Relaxed structures: MgSiAs2

In MgSiAs2, one Si atom in 10 was replaced by Co, Cu or Zn. All runs used one cell of 40 atoms, in which the atoms and the lattice relaxed.

MgSiAs2 (I-42d), relaxed in N12 (VASP):
{"group": "I-42d", "cell": {"a": 5.875, "c": 10.54}, "sites": [["As", "8d", 0.213, 0.75, 0.625], ["Mg", "4a", 0, 0, 0], ["Si", "4b", 0, 0, 0.5]]}

Co substituting for Si in MgSiAs2 (I-42d), 1 in 10, spin-polarized, relaxed in r2SCAN (our DFT code):
{"group": "I-4", "cell": {"a": 13.229, "c": 10.672}, "sites": [["As", "8g", 0.0335, 0.6447, 0.8725], ["As", "8g", 0.0422, 0.1645, 0.1258], ["As", "8g", 0.0613, 0.131, 0.6228], ["As", "8g", 0.0643, 0.6565, 0.376], ["As", "8g", 0.2387, 0.2432, 0.8784], ["Co", "2b", 0, 0, 0.5], ["Mg", "2a", 0, 0, 0], ["Mg", "2c", 0, 0.5, 0.25], ["Mg", "8g", 0.098, 0.3014, 0.5062], ["Mg", "8g", 0.0981, 0.8024, 0.7447], ["Si", "2d", 0, 0.5, 0.75], ["Si", "8g", 0.1011, 0.299, 0.0005], ["Si", "8g", 0.1013, 0.7979, 0.2489]]}

Co substituting for Si in MgSiAs2 (I-42d), 1 in 10, spin-polarized, relaxed in PBEsol (our DFT code) (doubtful):
{"group": "I-4", "cell": {"a": 13.285, "c": 10.475}, "sites": [["As", "8g", 0.0322, 0.647, 0.8691], ["As", "8g", 0.0432, 0.1639, 0.1271], ["As", "8g", 0.0621, 0.1289, 0.6144], ["As", "8g", 0.0638, 0.6561, 0.3784], ["As", "8g", 0.238, 0.2416, 0.8761], ["Co", "2b", 0, 0, 0.5], ["Mg", "2a", 0, 0, 0], ["Mg", "2c", 0, 0.5, 0.25], ["Mg", "8g", 0.0968, 0.8045, 0.7386], ["Mg", "8g", 0.1002, 0.3037, 0.5078], ["Si", "2d", 0, 0.5, 0.75], ["Si", "8g", 0.0994, 0.7984, 0.2517], ["Si", "8g", 0.1014, 0.2979, 0.9997]]}

Co substituting for Si in MgSiAs2 (I-42d), 1 in 10, spin-polarized, relaxed in N12 (VASP) (doubtful):
{"group": "I-4", "cell": {"a": 13.154, "c": 10.445}, "sites": [["As", "8g", 0.0325, 0.6463, 0.8699], ["As", "8g", 0.043, 0.1642, 0.1268], ["As", "8g", 0.0619, 0.1297, 0.6169], ["As", "8g", 0.0642, 0.6564, 0.3777], ["As", "8g", 0.2378, 0.2418, 0.8768], ["Co", "2b", 0, 0, 0.5], ["Mg", "2a", 0, 0, 0], ["Mg", "2c", 0, 0.5, 0.25], ["Mg", "8g", 0.0976, 0.8039, 0.74], ["Mg", "8g", 0.0996, 0.3032, 0.5071], ["Si", "2d", 0, 0.5, 0.75], ["Si", "8g", 0.0999, 0.7984, 0.2508], ["Si", "8g", 0.1011, 0.2982, 0.9999]]}

Cu substituting for Si in MgSiAs2 (I-42d), 1 in 10, relaxed in r2SCAN (our DFT code):
{"group": "I-4", "cell": {"a": 13.285, "c": 10.586}, "sites": [["As", "8g", 0.0323, 0.6455, 0.8716], ["As", "8g", 0.0417, 0.1643, 0.1265], ["As", "8g", 0.0631, 0.1354, 0.6207], ["As", "8g", 0.0646, 0.656, 0.3763], ["As", "8g", 0.2384, 0.2431, 0.8773], ["Cu", "2b", 0, 0, 0.5], ["Mg", "2a", 0, 0, 0], ["Mg", "2c", 0, 0.5, 0.25], ["Mg", "8g", 0.0974, 0.8038, 0.7431], ["Mg", "8g", 0.0991, 0.304, 0.5056], ["Si", "2d", 0, 0.5, 0.75], ["Si", "8g", 0.1014, 0.7983, 0.2509], ["Si", "8g", 0.1015, 0.2984, 0.0006]]}

Cu substituting for Si in MgSiAs2 (I-42d), 1 in 10, relaxed in PBEsol (our DFT code):
{"group": "I-4", "cell": {"a": 13.401, "c": 10.288}, "sites": [["As", "8g", 0.0297, 0.6488, 0.8666], ["As", "8g", 0.0425, 0.1628, 0.1302], ["As", "8g", 0.0653, 0.6545, 0.3789], ["As", "8g", 0.0666, 0.1368, 0.6105], ["As", "8g", 0.2383, 0.2404, 0.876], ["Cu", "2b", 0, 0, 0.5], ["Mg", "2a", 0, 0, 0], ["Mg", "2c", 0, 0.5, 0.25], ["Mg", "8g", 0.0958, 0.8056, 0.7323], ["Mg", "8g", 0.1008, 0.3096, 0.5073], ["Si", "2d", 0, 0.5, 0.75], ["Si", "8g", 0.1, 0.798, 0.2549], ["Si", "8g", 0.1018, 0.2956, 0.0006]]}

Cu substituting for Si in MgSiAs2 (I-42d), 1 in 10, relaxed in N12 (VASP):
{"group": "I-4", "cell": {"a": 13.202, "c": 10.419}, "sites": [["As", "8g", 0.0308, 0.6463, 0.87], ["As", "8g", 0.0415, 0.1645, 0.1264], ["As", "8g", 0.0645, 0.656, 0.3768], ["As", "8g", 0.0646, 0.1355, 0.6208], ["As", "8g", 0.2398, 0.2429, 0.8783], ["Cu", "2b", 0, 0, 0.5], ["Mg", "2a", 0, 0, 0], ["Mg", "2c", 0, 0.5, 0.25], ["Mg", "8g", 0.0971, 0.8048, 0.7412], ["Mg", "8g", 0.0985, 0.3053, 0.5088], ["Si", "2d", 0, 0.5, 0.75], ["Si", "8g", 0.1016, 0.7974, 0.2501], ["Si", "8g", 0.1022, 0.2981, 0.0006]]}

Cu substituting for Si in MgSiAs2 (I-42d), 1 in 10, relaxed in HSE06 (our DFT code):
{"group": "I-4", "cell": {"a": 13.369, "c": 10.434}, "sites": [["As", "8g", 0.0308, 0.647, 0.8692], ["As", "8g", 0.0418, 0.1634, 0.1295], ["As", "8g", 0.0653, 0.139, 0.6133], ["As", "8g", 0.0659, 0.6551, 0.3774], ["As", "8g", 0.2365, 0.241, 0.8757], ["Cu", "2b", 0, 0, 0.5], ["Mg", "2a", 0, 0, 0], ["Mg", "2c", 0, 0.5, 0.25], ["Mg", "8g", 0.0969, 0.8044, 0.7371], ["Mg", "8g", 0.1012, 0.3086, 0.5032], ["Si", "2d", 0, 0.5, 0.75], ["Si", "8g", 0.1006, 0.7988, 0.2548], ["Si", "8g", 0.1009, 0.2964, 0.0008]]}

Zn substituting for Si in MgSiAs2 (I-42d), 1 in 10, relaxed in r2SCAN (our DFT code):
{"group": "I-4", "cell": {"a": 13.259, "c": 10.699}, "sites": [["As", "8g", 0.0328, 0.1433, 0.6245], ["As", "8g", 0.0409, 0.6655, 0.8738], ["As", "8g", 0.0617, 0.6379, 0.3806], ["As", "8g", 0.0642, 0.1571, 0.1245], ["As", "8g", 0.2401, 0.745, 0.629], ["Mg", "2a", 0, 0, 0], ["Mg", "2d", 0, 0.5, 0.75], ["Mg", "8g", 0.0973, 0.8011, 0.2563], ["Mg", "8g", 0.0989, 0.3022, 0.5001], ["Si", "2b", 0, 0, 0.5], ["Si", "8g", 0.1022, 0.8001, 0.7509], ["Si", "8g", 0.1028, 0.2979, 0.9973], ["Zn", "2c", 0, 0.5, 0.25]]}

Zn substituting for Si in MgSiAs2 (I-42d), 1 in 10, relaxed in PBEsol (our DFT code):
{"group": "I-4", "cell": {"a": 13.302, "c": 10.57}, "sites": [["As", "8g", 0.0319, 0.6439, 0.8737], ["As", "8g", 0.0408, 0.1654, 0.1238], ["As", "8g", 0.0618, 0.1372, 0.6293], ["As", "8g", 0.0641, 0.657, 0.3748], ["As", "8g", 0.2408, 0.2446, 0.8793], ["Mg", "2a", 0, 0, 0], ["Mg", "2c", 0, 0.5, 0.25], ["Mg", "8g", 0.0971, 0.302, 0.5082], ["Mg", "8g", 0.0986, 0.8027, 0.7494], ["Si", "2d", 0, 0.5, 0.75], ["Si", "8g", 0.1028, 0.2998, 0.0008], ["Si", "8g", 0.1028, 0.7977, 0.2474], ["Zn", "2b", 0, 0, 0.5]]}

Zn substituting for Si in MgSiAs2 (I-42d), 1 in 10, relaxed in N12 (VASP):
{"group": "I-4", "cell": {"a": 13.17, "c": 10.551}, "sites": [["As", "8g", 0.0319, 0.1433, 0.6244], ["As", "8g", 0.0406, 0.6658, 0.8733], ["As", "8g", 0.0619, 0.6381, 0.3818], ["As", "8g", 0.0641, 0.1573, 0.1243], ["As", "8g", 0.241, 0.7451, 0.6299], ["Mg", "2a", 0, 0, 0], ["Mg", "2d", 0, 0.5, 0.75], ["Mg", "8g", 0.0967, 0.8014, 0.2583], ["Mg", "8g", 0.0991, 0.3023, 0.5009], ["Si", "2b", 0, 0, 0.5], ["Si", "8g", 0.1028, 0.8002, 0.751], ["Si", "8g", 0.1032, 0.2975, 0.9963], ["Zn", "2c", 0, 0.5, 0.25]]}

Zn substituting for Si in MgSiAs2 (I-42d), 1 in 10, relaxed in HSE06 (our DFT code):
{"group": "I-4", "cell": {"a": 13.286, "c": 10.682}, "sites": [["As", "8g", 0.032, 0.1434, 0.6241], ["As", "8g", 0.0405, 0.6658, 0.8737], ["As", "8g", 0.0623, 0.639, 0.3813], ["As", "8g", 0.0645, 0.157, 0.1246], ["As", "8g", 0.2402, 0.7448, 0.6293], ["Mg", "2a", 0, 0, 0], ["Mg", "2d", 0, 0.5, 0.75], ["Mg", "8g", 0.0972, 0.8019, 0.2571], ["Mg", "8g", 0.0992, 0.3027, 0.5002], ["Si", "2b", 0, 0, 0.5], ["Si", "8g", 0.1024, 0.7999, 0.7507], ["Si", "8g", 0.103, 0.2975, 0.9972], ["Zn", "2c", 0, 0.5, 0.25]]}
